Relaxed structures: Ba4Sr4Ca5

Films of Ba4Sr4Ca5 with (101) faces were cut to different thicknesses. Each has the bulk's composition, and bare surfaces. Indices refer to the conventional cell of the ordered crystal (I4/m). The in-plane lattice was held at the bulk's, and all atoms relaxed.

The (101) surface of Ba4Sr4Ca5 (I4/m), 5.5 Å film, relaxed in r2SCAN:
13
Lattice="11.1779 -0.0009 0 -0.8254 11.1474 0 0 0 18.0567" pbc="T T F"
Ba 2.322 6.621 6.573
Sr 6.891 7.37 6.989
Ba 5.169 0.186 7.19
Ca 1.449 2.394 7.876
Ca 8.498 11.022 8.236
Sr 8.873 3.862 8.723
Ca 0.824 9.616 9.028
Sr 4.777 4.221 9.334
Ca 4.327 8.209 9.821
Ca 1.024 5.691 10.181
Ba 8.481 7.897 10.867
Sr 6.76 0.714 11.068
Ba 0.151 1.463 11.484

The (101) surface of Ba4Sr4Ca5 (I4/m), 5.5 Å film, relaxed in PBEsol:
13
Lattice="10.8689 -0.0004 0 -0.8021 10.8393 0 0 0 18.0567" pbc="T T F"
Ba 2.283 6.453 6.631
Sr 6.699 7.146 7.012
Ba 5.028 0.192 7.228
Ca 1.409 2.332 7.884
Ca 8.232 10.691 8.238
Sr 8.625 3.747 8.719
Ca 0.801 9.35 9.028
Sr 4.649 4.113 9.337
Ca 4.239 8.008 9.819
Ca 0.996 5.529 10.173
Ba 8.246 7.668 10.829
Sr 6.575 0.714 11.044
Ba 0.122 1.408 11.426

The (101) surface of Ba4Sr4Ca5 (I4/m), 11.0 Å film, relaxed in r2SCAN:
26
Lattice="11.1779 -0.0009 0 -0.8254 11.1474 0 0 0 23.5407" pbc="T T F"
Ca 1.966 2.001 6.695
Sr 5.762 6.918 6.742
Ca 9.703 0.279 7.43
Ba 1.385 6.24 7.463
Ba 4.627 10.9 8.05
Sr 8.779 4.236 8.288
Sr 4.679 3.726 9.309
Ca 0.848 9.831 9.314
Ba 8.151 8.366 9.836
Ba 0.741 2.41 10.274
Ca 3.963 7.581 10.599
Sr 7.945 1.294 11.176
Ca 0.146 6.332 11.481
Ca 3.976 0.221 12.059
Sr 7.355 5.258 12.365
Ca -0.667 10.12 12.942
Ba 3.381 4.143 13.266
Ba 6.323 9.333 13.705
Sr 10.621 2.826 14.232
Ca 2.448 7.869 14.226
Sr 6.521 2.316 15.253
Ba 9.847 6.799 15.49
Ba 2.737 0.313 16.078
Ca 5.596 6.273 16.11
Ca 2.156 4.551 16.846
Sr 8.712 10.781 16.799

The (101) surface of Ba4Sr4Ca5 (I4/m), 11.0 Å film, relaxed in PBEsol:
26
Lattice="10.8689 -0.0004 0 -0.8021 10.8393 0 0 0 23.5407" pbc="T T F"
Ca 1.998 1.915 6.787
Sr 5.57 6.709 6.852
Ca 9.437 0.325 7.53
Ba 1.365 6.003 7.599
Ba 4.532 10.561 8.167
Sr 8.54 4.167 8.42
Ca 0.832 9.528 9.341
Sr 4.57 3.591 9.392
Ba 7.924 8.146 9.877
Ba 0.761 2.338 10.292
Ca 3.875 7.351 10.64
Sr 7.761 1.249 11.175
Ca 0.126 6.148 11.502
Ca 3.882 0.224 12.039
Sr 7.116 5.122 12.366
Ca -0.669 9.859 12.9
Ba 3.247 4.034 13.248
Ba 6.151 9.065 13.664
Sr 10.307 2.781 14.149
Ca 2.374 7.683 14.199
Sr 6.337 2.204 15.12
Ba 9.543 6.65 15.374
Ba 2.643 0.369 15.942
Ca 5.44 6.046 16.011
Sr 8.505 10.502 16.689
Ca 2.01 4.456 16.753

The (101) surface of Ba4Sr4Ca5 (I4/m), 16.5 Å film, relaxed in r2SCAN:
39
Lattice="11.1779 -0.0009 0 -0.8254 11.1474 0 0 0 29.0246" pbc="T T F"
Ca 2.039 2.144 6.629
Sr 5.52 6.657 6.647
Ca 9.809 0.292 7.305
Ba 1.253 6.285 7.474
Ba 4.668 10.841 7.81
Sr 8.671 4.118 8.097
Ca 0.867 9.959 9.19
Sr 4.66 3.62 9.335
Ba 8.152 8.261 9.614
Ba 0.688 2.561 10.231
Ca 3.929 7.597 10.532
Sr 7.976 1.123 10.982
Ca 0.183 6.553 11.51
Ca 3.994 0.205 11.918
Sr 7.399 5.149 12.203
Ca -0.728 10.254 12.751
Ba 3.316 4.313 13.247
Ba 6.358 9.1 13.651
Sr 10.475 3.029 14.134
Ca 2.473 8.084 14.512
Sr 6.474 1.991 14.891
Ba 9.766 7.068 15.374
Ba 2.455 0.708 15.777
Ca 5.673 5.915 16.273
Sr 8.724 11.019 16.822
Ca 1.776 4.816 17.107
Ca 4.762 9.616 17.515
Sr 8.973 3.897 18.042
Ca 1.016 8.572 18.493
Ba 5.083 2.46 18.794
Ba 7.971 7.907 19.41
Sr 1.111 1.401 19.69
Ca 4.079 6.21 19.835
Sr 8.277 0.902 20.927
Ba 0.278 5.328 21.215
Ba 3.693 9.884 21.551
Ca 7.139 4.728 21.719
Ca 3.732 2.877 22.396
Sr -0.574 9.512 22.377

The (101) surface of Ba4Sr4Ca5 (I4/m), 16.5 Å film, relaxed in PBEsol:
39
Lattice="10.8689 -0.0004 0 -0.8021 10.8393 0 0 0 29.0246" pbc="T T F"
Ca 2.033 2.105 6.801
Sr 5.339 6.49 6.824
Ca 9.526 0.305 7.469
Ba 1.196 6.109 7.666
Ba 4.557 10.537 8.017
Sr 8.424 4.046 8.29
Ca 0.836 9.682 9.313
Sr 4.53 3.526 9.481
Ba 7.917 8.044 9.734
Ba 0.686 2.495 10.325
Ca 3.829 7.38 10.634
Sr 7.777 1.11 11.076
Ca 0.157 6.343 11.592
Ca 3.88 0.221 11.988
Sr 7.178 5.029 12.292
Ca -0.719 9.962 12.802
Ba 3.207 4.19 13.281
Ba 6.183 8.858 13.654
Sr 10.195 2.945 14.136
Ca 2.405 7.861 14.512
Sr 6.286 1.937 14.888
Ba 9.495 6.863 15.371
Ba 2.405 0.692 15.743
Ca 5.529 5.76 16.222
Sr 8.501 10.692 16.733
Ca 1.731 4.661 17.036
Ca 4.652 9.378 17.433
Sr 8.703 3.772 17.948
Ca 0.981 8.342 18.391
Ba 4.925 2.388 18.699
Ba 7.762 7.677 19.291
Sr 1.081 1.356 19.544
Ca 3.973 6.04 19.711
Sr 8.056 0.836 20.735
Ba 0.253 5.185 21.007
Ba 3.614 9.612 21.359
Ca 6.954 4.578 21.556
Ca 3.579 2.778 22.224
Sr -0.529 9.232 22.2
